Cubic Mn21In2B6 from first principles

The starting structure is that of Co21In2B6 (Fm-3m), with Co replaced by Mn.

VASP relaxed the atoms and the lattice in PBE, with PBE PAW potentials (B, Mn_pv, In_d), a 520 eV cutoff, Gaussian smearing of 0.1 eV and 4×4×4 k-points along the computed cell's own vectors. The spins are collinear and spin–orbit coupling is left out, so no moment has an orbital part. An atom's moment is the part within a sphere round it, so the atoms' moments needn't add up to the cell's. In a test, such moments on V to Ni lay typically 0.2 to 0.4 μB from measured ordered moments.

Computing times, on virtual CPUs of a shared server
Method | k-points | Work | Runs | Total CPU time
PBE (VASP) | 4×4×4 | 1 cell of 29 atoms, relaxed | 3 | 2.1 h
A total includes any relaxation, mostly from another method's geometry, and further runs for band edges, spin states, other properties or references, whose cells and meshes can differ.

The PBE formation energy is against the pure elements, each relaxed by the same method, and has no fitted corrections. In a test on known compounds, such values lay typically 0.05 eV per atom from measured enthalpies, and over 0.18 in one case of ten. It doesn't show whether the crystal is stable against other compounds.

Property | Method and value
Net spin moment of the 29-atom cell | PBE gives 23.00 μB
Formation energy | PBE gives −0.103 eV/atom
Volume | PBE gives 10.58 Å³ per atom

In PBE the state given has parallel spins, and no gap or one of under 0.1 eV. Its spins started with sizes of 4 μB on Mn. The crystal was relaxed from a start with parallel spins. No other order was tried, so the true one is left open. The relaxation kept the symmetry of the atoms and their starting spins. Any distortions of under 0.02 Å were then averaged out.

The crystal is cubic (Fm-3m). Its 29-atom cell in JSON:
{"lattice_angstrom": [[0.0, 5.3528, 5.3528], [5.3528, 0.0, 5.3528], [5.3528, 5.3528, 0.0]], "species": ["B", "B", "B", "B", "B", "B", "Mn", "Mn", "Mn", "Mn", "Mn", "Mn", "Mn", "Mn", "Mn", "Mn", "Mn", "Mn", "Mn", "Mn", "Mn", "Mn", "Mn", "Mn", "Mn", "Mn", "Mn", "In", "In"], "fractional": [[0.7307, 0.7307, 0.2693], [0.2693, 0.7307, 0.2693], [0.7307, 0.2693, 0.2693], [0.2693, 0.2693, 0.7307], [0.7307, 0.2693, 0.7307], [0.2693, 0.7307, 0.7307], [0.0, 0.0, 0.0], [0.6127, 0.6127, 0.1619], [0.6127, 0.1619, 0.6127], [0.1619, 0.6127, 0.6127], [0.6127, 0.6127, 0.6127], [0.3873, 0.3873, 0.8381], [0.3873, 0.8381, 0.3873], [0.8381, 0.3873, 0.3873], [0.3873, 0.3873, 0.3873], [0.0, 0.0, 0.3433], [0.6567, 0.0, 0.3433], [0.0, 0.6567, 0.3433], [0.6567, 0.3433, 0.0], [0.0, 0.3433, 0.0], [0.0, 0.3433, 0.6567], [0.3433, 0.6567, 0.0], [0.3433, 0.0, 0.6567], [0.3433, 0.0, 0.0], [0.0, 0.0, 0.6567], [0.0, 0.6567, 0.0], [0.6567, 0.0, 0.0], [0.75, 0.75, 0.75], [0.25, 0.25, 0.25]]}

Spin moments in μB, in the same order of atoms:
PBE: −0.08 −0.08 −0.08 −0.08 −0.08 −0.08 2.20 1.44 1.44 1.44 1.44 1.44 1.44 1.44 1.44 0.79 0.79 0.79 0.79 0.79 0.79 0.79 0.79 0.79 0.79 0.79 0.79 0.00 0.00